Relaxed structures: W2Mo2GeSi7

One point defect at a time was put into W2Mo2GeSi7: Si vacancy (next to 2 Mo, 5 Si and 3 W); Mo vacancy; W vacancy (next to 2 Ge and 8 Si). The perfect cell has 36 atoms. Its lattice was held, and the atoms relaxed.

W2Mo2GeSi7 (Cm), relaxed in r2SCAN:
{"group": "Cm", "cell": {"a": 9.084, "b": 9.11, "c": 4.541, "beta": 119.76}, "sites": [["Ge", "2a", 0.3337, 0.5, 0.3349], ["Mo", "4b", 0.2492, 0.2486, 0.5017], ["Si", "2a", 0.1644, 0.5, 0.66], ["Si", "2a", 0.1705, 0, 0.669], ["Si", "2a", 0.3312, 0, 0.3346], ["Si", "4b", 0.0823, 0.2493, 0.8357], ["Si", "4b", 0.4183, 0.2475, 0.1635], ["W", "2a", 0.0023, 0, 0.0022], ["W", "2a", 0.4982, 0, 0.9975]]}

W2Mo2GeSi7 (Cm), relaxed in PBEsol:
{"group": "Cm", "cell": {"a": 9.08, "b": 9.079, "c": 4.539, "beta": 119.97}, "sites": [["Ge", "2a", 0.3337, 0.5, 0.3347], ["Mo", "4b", 0.2492, 0.2486, 0.5017], ["Si", "2a", 0.1646, 0.5, 0.6605], ["Si", "2a", 0.1702, 0, 0.669], ["Si", "2a", 0.3315, 0, 0.3345], ["Si", "4b", 0.0825, 0.2494, 0.8352], ["Si", "4b", 0.4181, 0.2477, 0.1639], ["W", "2a", 0.0023, 0, 0.0022], ["W", "2a", 0.4982, 0, 0.9974]]}

A neutral Si vacancy (next to 2 Mo, 5 Si and 3 W) in W2Mo2GeSi7 (Cm), 36-atom cell, relaxed in r2SCAN:
35
Lattice="6.8371 0 3.9293 6.7886 4.5551 -3.9547 -6.7886 4.5551 3.9547" pbc="T T T"
Ge 4.546 4.555 -2.627
Si 6.944 4.555 -1.387
Si 5.666 2.31 -0.662
Si 5.666 6.8 -0.662
Si 1.137 2.234 -0.61
Si 1.137 6.876 -0.61
W 4.569 4.555 -0.006
W 9.074 4.555 0.036
Si 7.97 2.297 0.637
Si 7.97 6.813 0.637
Si 3.393 2.111 0.661
Si 3.393 6.999 0.661
Ge 2.311 4.555 1.304
Si 6.81 4.555 1.283
Mo 1.116 2.318 1.985
Mo 5.685 2.3 1.972
Mo 1.116 6.792 1.985
Mo 5.685 6.81 1.972
Si 0.011 4.555 2.598
Si 4.583 4.555 2.63
Si 9.085 4.555 2.581
Si -4.47 4.555 2.8
Si 3.384 2.241 3.248
Si 3.384 6.869 3.248
W -2.184 4.555 3.898
W 6.831 4.555 3.911
W 2.324 4.555 3.96
Si 5.716 2.303 4.574
Si 5.716 6.807 4.574
Si 4.553 4.555 5.249
Ge 0.049 4.555 5.258
Mo 3.429 2.292 5.904
Mo 3.429 6.818 5.904
Si -2.33 4.555 6.473
W -0.005 4.555 7.846

A neutral Si vacancy (next to 2 Mo, 5 Si and 3 W) in W2Mo2GeSi7 (Cm), 36-atom cell, relaxed in PBEsol:
35
Lattice="6.827 0 3.9067 6.7932 4.5396 -3.9574 -6.7932 4.5396 3.9574" pbc="T T T"
Ge 4.55 4.54 -2.631
Si 6.948 4.54 -1.402
Si 5.667 2.303 -0.672
Si 5.667 6.776 -0.672
Si 1.137 2.232 -0.617
Si 1.137 6.847 -0.617
W 4.566 4.54 -0.015
W 9.071 4.54 0.014
Si 7.964 2.288 0.622
Si 7.964 6.791 0.622
Si 3.381 2.097 0.659
Si 3.381 6.983 0.659
Ge 2.309 4.54 1.295
Si 6.806 4.54 1.264
Mo 1.113 2.308 1.977
Mo 5.68 2.292 1.955
Mo 1.113 6.771 1.977
Mo 5.68 6.787 1.955
Si 0.009 4.54 2.593
Si 4.574 4.54 2.613
Si 9.079 4.54 2.56
Si -4.477 4.54 2.81
Si 3.382 2.238 3.238
Si 3.382 6.841 3.238
W -2.19 4.54 3.893
W 2.316 4.54 3.946
W 6.821 4.54 3.888
Si 5.703 2.293 4.554
Si 5.703 6.786 4.554
Ge 0.041 4.54 5.247
Si 4.543 4.54 5.227
Mo 3.417 2.285 5.883
Mo 3.417 6.795 5.883
Si -2.345 4.54 6.461
W -0.017 4.54 7.828

A neutral Mo vacancy in W2Mo2GeSi7 (Cm), 36-atom cell, relaxed in r2SCAN:
35
Lattice="6.8371 0 3.9293 6.7886 4.5551 -3.9547 -6.7886 4.5551 3.9547" pbc="T T T"
Ge 4.529 4.559 -2.634
Si 6.868 4.596 -1.34
Si 5.662 2.288 -0.662
Si 1.13 6.836 -0.657
Si 1.108 2.273 -0.602
Si 5.644 6.832 -0.647
W 0.02 0.01 0.017
W 4.557 4.559 0.001
W 9.072 4.561 -0.032
Si 3.458 2.253 0.618
Si 7.961 2.302 0.636
Si 3.423 6.843 0.646
Si -1.058 2.301 0.669
Si -1.109 6.811 0.657
Si 2.228 0.065 1.333
Ge 2.232 4.427 1.34
Si 6.809 4.552 1.304
Mo -3.387 2.292 1.992
Mo 5.661 2.293 1.962
Mo 1.132 6.842 1.977
Mo 5.694 6.822 1.978
Si -4.503 4.543 2.649
Si 0.03 4.535 2.594
Si 4.577 4.554 2.631
Si 9.085 4.571 2.589
Si 3.403 2.284 3.3
Si 3.407 6.826 3.269
W -2.26 4.553 3.937
W 2.307 4.553 3.947
W 6.826 4.556 3.917
Si 1.192 2.263 4.496
Si 4.559 4.55 5.245
Ge 0.039 4.564 5.267
Mo 3.416 6.82 5.9
Si -2.247 4.562 6.551

A neutral Mo vacancy in W2Mo2GeSi7 (Cm), 36-atom cell, relaxed in PBEsol:
35
Lattice="6.827 0 3.9067 6.7932 4.5396 -3.9574 -6.7932 4.5396 3.9574" pbc="T T T"
Ge 4.531 4.543 -2.637
Si 6.866 4.59 -1.35
Si 5.665 2.28 -0.672
Si 5.644 6.809 -0.658
Si 1.115 2.265 -0.595
W 0.019 0.008 0.016
W 4.555 4.543 -0.007
W 9.07 4.544 -0.047
Si 3.454 2.245 0.613
Si 7.954 2.293 0.623
Si 3.415 6.819 0.639
Si -1.059 2.291 0.675
Si -1.112 6.789 0.659
Si 2.226 0.07 1.326
Ge 2.229 4.415 1.333
Si 6.805 4.536 1.289
Mo 5.657 2.285 1.948
Mo -3.39 2.284 1.991
Mo 1.129 6.819 1.969
Mo 5.688 6.799 1.962
Si -4.508 4.527 2.65
Si 0.027 4.512 2.589
Si 4.568 4.539 2.615
Si 9.078 4.555 2.567
Si 7.959 6.812 3.245
Si 3.394 2.275 3.277
Si 3.402 6.803 3.254
W -2.265 4.537 3.931
W 2.299 4.539 3.934
W 6.815 4.541 3.894
Si 1.179 2.257 4.477
Si 4.548 4.535 5.223
Ge 0.029 4.548 5.253
Mo 3.403 6.797 5.878
Si -2.255 4.545 6.54

A neutral W vacancy (next to 2 Ge and 8 Si) in W2Mo2GeSi7 (Cm), 36-atom cell, relaxed in r2SCAN:
35
Lattice="6.8371 0 3.9293 6.7886 4.5551 -3.9547 -6.7886 4.5551 3.9547" pbc="T T T"
Ge 4.587 4.555 -2.669
Si 8.968 4.555 -2.683
Si 6.858 4.555 -1.331
Si 5.668 2.28 -0.663
Si 5.668 6.83 -0.663
Si 1.083 2.224 -0.631
Si 1.083 6.886 -0.631
W 4.571 4.555 0.003
W 9.088 4.555 -0.016
Si 3.425 2.247 0.643
Si 7.962 2.299 0.63
Si 7.962 6.811 0.63
Si 3.425 6.863 0.643
Ge 2.276 4.555 1.302
Si 6.815 4.555 1.304
Mo 1.137 2.258 1.969
Mo 5.679 2.293 1.964
Mo 5.679 6.817 1.964
Mo 1.137 6.852 1.969
Si -4.468 4.555 2.634
Si 0.003 4.555 2.636
Si 4.583 4.555 2.636
Si 9.113 4.555 2.574
Si 3.422 2.273 3.286
Si 3.422 6.837 3.286
W -2.271 4.555 3.927
W 2.293 4.555 3.941
W 6.826 4.555 3.923
Si 5.753 2.28 4.559
Si 5.753 6.83 4.559
Si 4.557 4.555 5.246
Ge 0.037 4.555 5.43
Mo 3.432 2.289 5.911
Mo 3.432 6.822 5.911
Si -2.281 4.555 6.499

A neutral W vacancy (next to 2 Ge and 8 Si) in W2Mo2GeSi7 (Cm), 36-atom cell, relaxed in PBEsol:
35
Lattice="6.827 0 3.9067 6.7932 4.5396 -3.9574 -6.7932 4.5396 3.9574" pbc="T T T"
Ge 4.587 4.54 -2.672
Si 8.97 4.54 -2.695
Si 6.852 4.54 -1.354
Si 5.668 2.271 -0.673
Si 5.668 6.808 -0.673
Si 1.086 2.213 -0.632
Si 1.086 6.866 -0.632
W 4.569 4.54 -0.005
W 9.084 4.54 -0.035
Si 3.42 2.242 0.637
Si 7.955 2.29 0.615
Si 3.42 6.837 0.637
Si 7.955 6.789 0.615
Ge 2.272 4.54 1.294
Si 6.811 4.54 1.286
Mo 5.672 2.286 1.948
Mo 5.672 6.793 1.948
Mo 1.133 2.252 1.963
Mo 1.133 6.827 1.963
Si -4.472 4.54 2.636
Si 0 4.54 2.633
Si 4.574 4.54 2.62
Si 9.103 4.54 2.553
Si 3.415 2.266 3.27
Si 3.415 6.813 3.27
W -2.276 4.54 3.923
W 2.284 4.54 3.926
W 6.815 4.54 3.901
Si 5.742 2.264 4.537
Si 5.742 6.815 4.537
Si 4.548 4.54 5.225
Ge 0.031 4.54 5.421
Mo 3.419 2.281 5.89
Mo 3.419 6.799 5.89
Si -2.284 4.54 6.496
